Relaxed structures: CuRhAl

In CuRhAl, every Rh atom was replaced by Co, Ni, Ag or Ir. Each began in the structure of CuRhAl, and the atoms and the lattice relaxed within its symmetry.

CuRhAl (Pmmm), relaxed in PBE (CP2K):
{"group": "Pmmm", "cell": {"a": 2.854, "b": 4.061, "c": 4.247}, "sites": [["Al", "1f", 0.5, 0.5, 0], ["Cu", "1d", 0.5, 0, 0.5], ["Rh", "1a", 0, 0, 0]]}

CuCoAl (Pmmm), relaxed in PBE (CP2K):
{"group": "Pmmm", "cell": {"a": 2.668, "b": 3.955, "c": 4.073}, "sites": [["Al", "1f", 0.5, 0.5, 0], ["Co", "1a", 0, 0, 0], ["Cu", "1d", 0.5, 0, 0.5]]}

CuNiAl (Pmmm), unstable to distortion according to a learned potential, relaxed in PBE (CP2K):
{"group": "Pmmm", "cell": {"a": 2.668, "b": 3.997, "c": 4.092}, "sites": [["Al", "1f", 0.5, 0.5, 0], ["Cu", "1d", 0.5, 0, 0.5], ["Ni", "1a", 0, 0, 0]]}

CuAgAl (Pmmm), unstable to distortion according to a learned potential, relaxed in PBE (CP2K):
{"group": "Pmmm", "cell": {"a": 2.888, "b": 4.374, "c": 4.383}, "sites": [["Ag", "1a", 0, 0, 0], ["Al", "1d", 0.5, 0, 0.5], ["Cu", "1f", 0.5, 0.5, 0]]}

CuIrAl (Pmmm), relaxed in PBE (CP2K):
{"group": "Pmmm", "cell": {"a": 2.798, "b": 4.142, "c": 4.3}, "sites": [["Al", "1f", 0.5, 0.5, 0], ["Cu", "1d", 0.5, 0, 0.5], ["Ir", "1a", 0, 0, 0]]}

CuCoAl (Pmmm), held on the lattice of CuRhAl, spin-polarized, relaxed in PBEsol (VASP):
{"group": "Pmmm", "cell": {"a": 2.823, "b": 4.01, "c": 4.164}, "sites": [["Al", "1f", 0.5, 0.5, 0], ["Co", "1a", 0, 0, 0], ["Cu", "1d", 0.5, 0, 0.5]]}

CuCoAl (Pmmm), held on the lattice of CuRhAl, spin-polarized, relaxed in PBE (CP2K):
{"group": "Pmmm", "cell": {"a": 2.854, "b": 4.061, "c": 4.247}, "sites": [["Al", "1f", 0.5, 0.5, 0], ["Co", "1a", 0, 0, 0], ["Cu", "1d", 0.5, 0, 0.5]]}
